Relaxed structures: Pt7In

In Pt7In, every Pt atom was replaced by Cu, Pd or Ag. Each began in the structure of Pt7In, and the atoms and the lattice relaxed within its symmetry.

Pt7In (Fm-3m), relaxed in LDA (VASP):
{"group": "Fm-3m", "cell": {"a": 7.871}, "sites": [["In", "4b", 0, 0, 0.5], ["Pt", "4a", 0, 0, 0], ["Pt", "24d", 0, 0.25, 0.25]]}

Pt7In (Fm-3m), relaxed in revTPSS (VASP):
{"group": "Fm-3m", "cell": {"a": 7.907}, "sites": [["In", "4b", 0, 0, 0.5], ["Pt", "4a", 0, 0, 0], ["Pt", "24d", 0, 0.25, 0.25]]}

Pt7In (Fm-3m), relaxed in mBEEF (VASP):
{"group": "Fm-3m", "cell": {"a": 7.848}, "sites": [["In", "4b", 0, 0, 0.5], ["Pt", "4a", 0, 0, 0], ["Pt", "24d", 0, 0.25, 0.25]]}

Pt7In (Fm-3m), relaxed in HSEsol+SOC (our DFT code):
{"group": "Fm-3m", "cell": {"a": 7.869}, "sites": [["In", "4b", 0, 0, 0.5], ["Pt", "4a", 0, 0, 0], ["Pt", "24d", 0, 0.25, 0.25]]}

Pt7In (Fm-3m), relaxed in vdW-DF-C09 (SIESTA):
{"group": "Fm-3m", "cell": {"a": 7.938}, "sites": [["In", "4b", 0, 0, 0.5], ["Pt", "4a", 0, 0, 0], ["Pt", "24d", 0, 0.25, 0.25]]}

Cu7In (Fm-3m), relaxed in revTPSS (VASP):
{"group": "Fm-3m", "cell": {"a": 7.372}, "sites": [["Cu", "4a", 0, 0, 0], ["Cu", "24d", 0, 0.25, 0.25], ["In", "4b", 0, 0, 0.5]]}

Cu7In (Fm-3m), relaxed in mBEEF (VASP):
{"group": "Fm-3m", "cell": {"a": 7.388}, "sites": [["Cu", "4a", 0, 0, 0], ["Cu", "24d", 0, 0.25, 0.25], ["In", "4b", 0, 0, 0.5]]}

Cu7In (Fm-3m), relaxed in vdW-DF-C09 (SIESTA):
{"group": "Fm-3m", "cell": {"a": 7.385}, "sites": [["Cu", "4a", 0, 0, 0], ["Cu", "24d", 0, 0.25, 0.25], ["In", "4b", 0, 0, 0.5]]}

Pd7In (Fm-3m), relaxed in revTPSS (VASP):
{"group": "Fm-3m", "cell": {"a": 7.846}, "sites": [["In", "4b", 0, 0, 0.5], ["Pd", "4a", 0, 0, 0], ["Pd", "24d", 0, 0.25, 0.25]]}

Pd7In (Fm-3m), relaxed in mBEEF (VASP):
{"group": "Fm-3m", "cell": {"a": 7.868}, "sites": [["In", "4b", 0, 0, 0.5], ["Pd", "4a", 0, 0, 0], ["Pd", "24d", 0, 0.25, 0.25]]}

Pd7In (Fm-3m), relaxed in vdW-DF-C09 (SIESTA):
{"group": "Fm-3m", "cell": {"a": 7.857}, "sites": [["In", "4b", 0, 0, 0.5], ["Pd", "4a", 0, 0, 0], ["Pd", "24d", 0, 0.25, 0.25]]}

Ag7In (Fm-3m), relaxed in LDA (VASP):
{"group": "Fm-3m", "cell": {"a": 8.093}, "sites": [["Ag", "4a", 0, 0, 0], ["Ag", "24d", 0, 0.25, 0.25], ["In", "4b", 0, 0, 0.5]]}

Ag7In (Fm-3m), relaxed in revTPSS (VASP):
{"group": "Fm-3m", "cell": {"a": 8.193}, "sites": [["Ag", "4a", 0, 0, 0], ["Ag", "24d", 0, 0.25, 0.25], ["In", "4b", 0, 0, 0.5]]}

Ag7In (Fm-3m), relaxed in mBEEF (VASP):
{"group": "Fm-3m", "cell": {"a": 8.305}, "sites": [["Ag", "4a", 0, 0, 0], ["Ag", "24d", 0, 0.25, 0.25], ["In", "4b", 0, 0, 0.5]]}

Ag7In (Fm-3m), relaxed in HSEsol+SOC (our DFT code):
{"group": "Fm-3m", "cell": {"a": 8.209}, "sites": [["Ag", "4a", 0, 0, 0], ["Ag", "24d", 0, 0.25, 0.25], ["In", "4b", 0, 0, 0.5]]}

Ag7In (Fm-3m), relaxed in vdW-DF-C09 (SIESTA):
{"group": "Fm-3m", "cell": {"a": 8.199}, "sites": [["Ag", "4a", 0, 0, 0], ["Ag", "24d", 0, 0.25, 0.25], ["In", "4b", 0, 0, 0.5]]}

Cu7In (Fm-3m), held on the lattice of Pt7In, relaxed in r2SCAN (our DFT code):
{"group": "Fm-3m", "cell": {"a": 7.952}, "sites": [["Cu", "4a", 0, 0, 0], ["Cu", "24d", 0, 0.25, 0.25], ["In", "4b", 0, 0, 0.5]]}

Cu7In (Fm-3m), held on the lattice of Pt7In, relaxed in PBEsol (our DFT code):
{"group": "Fm-3m", "cell": {"a": 7.908}, "sites": [["Cu", "4a", 0, 0, 0], ["Cu", "24d", 0, 0.25, 0.25], ["In", "4b", 0, 0, 0.5]]}

Cu7In (Fm-3m), held on the lattice of Pt7In, relaxed in LDA (VASP):
{"group": "Fm-3m", "cell": {"a": 7.871}, "sites": [["Cu", "4a", 0, 0, 0], ["Cu", "24d", 0, 0.25, 0.25], ["In", "4b", 0, 0, 0.5]]}

Cu7In (Fm-3m), held on the lattice of Pt7In, relaxed in revTPSS (VASP):
{"group": "Fm-3m", "cell": {"a": 7.907}, "sites": [["Cu", "4a", 0, 0, 0], ["Cu", "24d", 0, 0.25, 0.25], ["In", "4b", 0, 0, 0.5]]}

Cu7In (Fm-3m), held on the lattice of Pt7In, relaxed in mBEEF (VASP):
{"group": "Fm-3m", "cell": {"a": 7.848}, "sites": [["Cu", "4a", 0, 0, 0], ["Cu", "24d", 0, 0.25, 0.25], ["In", "4b", 0, 0, 0.5]]}

Cu7In (Fm-3m), held on the lattice of Pt7In, relaxed in HSE06 (our DFT code):
{"group": "Fm-3m", "cell": {"a": 7.932}, "sites": [["Cu", "4a", 0, 0, 0], ["Cu", "24d", 0, 0.25, 0.25], ["In", "4b", 0, 0, 0.5]]}

Cu7In (Fm-3m), held on the lattice of Pt7In, relaxed in vdW-DF-C09 (SIESTA):
{"group": "Fm-3m", "cell": {"a": 7.938}, "sites": [["Cu", "4a", 0, 0, 0], ["Cu", "24d", 0, 0.25, 0.25], ["In", "4b", 0, 0, 0.5]]}
